Computed properties of Mn2FeCo3P3 (Amm2)

Mn2FeCo3P3 was built from MnNiP (P-62m) by replacing Ni by Co, then replacing 33.3% of the Mn by Fe in an ordered pattern.

The geometry is from PBEsol (VASP, 500 eV cutoff) under symmetry constraints. Single-point runs followed with r2SCAN (VASP) and LDA (Quantum ESPRESSO). Values from the machine-learned potential PET-OMat-S follow a separate relaxation.

Computing times, on virtual CPUs of a shared server
Method | k-points | One run
PBEsol (VASP) | 7×7×10 | not given
LDA (Quantum ESPRESSO) | 7×7×10 | 4.2 min on 12 CPUs
r2SCAN (VASP) | 7×7×10 | not given
PET-OMat-S | n/a | under 1 s on 1 CPU
One run is the wall time to compute the 9-atom cell from scratch, at fixed geometry with those k-points, plus any analysis of its bands, orbitals and charges, which differs between methods.

The density of states is a broadened average over interpolated bands, and can be 20% or more from the value at the Fermi level itself. The formation energy's elemental references include antiferromagnetic fcc Mn and orthorhombic P. The spins were started parallel, and another order may lie lower. A review of the runs doubts the density of states, as the average over energy may be far from the value at the Fermi level itself, and can even change the other way.

The crystal is orthorhombic (Amm2). Its primitive cell in POSCAR format:
Mn2FeCo3P3
1.0
5.7444 0 0
-2.8722 4.9488 0
0 0 3.3971
P Fe Mn Co
3 1 2 3
Direct
0.9907 0 0
0.3396 0.6745 0.5
0.6651 0.3255 0.5
0.5962 0 0
0.0019 0.5946 0
0.4073 0.4054 0
0.2525 0 0.5
0.0033 0.2599 0.5
0.7434 0.7401 0.5

At 0 K, PET-OMat-S finds no imaginary vibration in a supercell of 18 atoms. Its PBEsol energy of mixing from MnCoP and FeCoP in the P-62m structure is −4 meV/atom.

Property | Method and value
Formation energy (eV/atom) | PBEsol gives −0.679, PET-OMat-S gives −0.600
Spin moment per atom (μB) | PBEsol gives 0.88, r2SCAN gives 0.94, LDA gives 0.86
Volume per atom (Å³) | PBEsol gives 10.73, PET-OMat-S gives 11.17
Bulk modulus (GPa) | PET-OMat-S gives 191
Density of states within 0.4 eV of E_F (states/eV per atom) | PBEsol gives 0.65, r2SCAN gives 0.40, LDA gives 0.75

It has no band gap in PBEsol, and the states at the Fermi level are mainly Co d, Mn d and Fe d.